Relaxed structures: MnFe2NiB2

In MnFe2NiB2, one Mn atom in 6 was replaced by Co or Cu. All runs used one cell of 36 atoms, in which the atoms and the lattice relaxed.

Co substituting for Mn in MnFe2NiB2 (Fmm2), 1 in 6, spin-polarized, relaxed in PBEsol:
{"group": "Amm2", "cell": {"a": 7.061, "b": 12.51, "c": 7.069}, "sites": [["B", "8f", 0.2503, 0.2499, 0.4162], ["B", "8f", 0.2504, 0.083, 0.9161], ["B", "8f", 0.2522, 0.0816, 0.4167], ["Co", "2b", 0.5, 0, 0.4989], ["Fe", "4c", 0.1626, 0, 0.6671], ["Fe", "4c", 0.3348, 0, 0.1653], ["Fe", "8f", 0.1648, 0.1669, 0.1667], ["Fe", "8f", 0.336, 0.1665, 0.6666], ["Mn", "2a", 0, 0, 0.0013], ["Mn", "4d", 0, 0.1664, 0.502], ["Mn", "4e", 0.5, 0.1664, 0.0014], ["Ni", "2a", 0, 0, 0.3331], ["Ni", "2b", 0.5, 0, 0.8312], ["Ni", "4d", 0, 0.167, 0.8339], ["Ni", "4e", 0.5, 0.1666, 0.3331]]}

Cu substituting for Mn in MnFe2NiB2 (Fmm2), 1 in 6, spin-polarized, relaxed in PBEsol:
{"group": "Amm2", "cell": {"a": 7.067, "b": 12.527, "c": 7.063}, "sites": [["B", "8f", 0.2483, 0.0829, 0.5844], ["B", "8f", 0.2511, 0.2485, 0.584], ["B", "8f", 0.2512, 0.0822, 0.0852], ["Cu", "2b", 0.5, 0, 0.4951], ["Fe", "4c", 0.1626, 0, 0.3348], ["Fe", "4c", 0.333, 0, 0.8347], ["Fe", "8f", 0.1651, 0.1667, 0.8344], ["Fe", "8f", 0.3351, 0.1676, 0.3323], ["Mn", "2a", 0, 0, 0.9996], ["Mn", "4d", 0, 0.1669, 0.4971], ["Mn", "4e", 0.5, 0.1672, 0.9983], ["Ni", "2a", 0, 0, 0.6673], ["Ni", "2b", 0.5, 0, 0.1625], ["Ni", "4d", 0, 0.1672, 0.1654], ["Ni", "4e", 0.5, 0.1656, 0.6669]]}
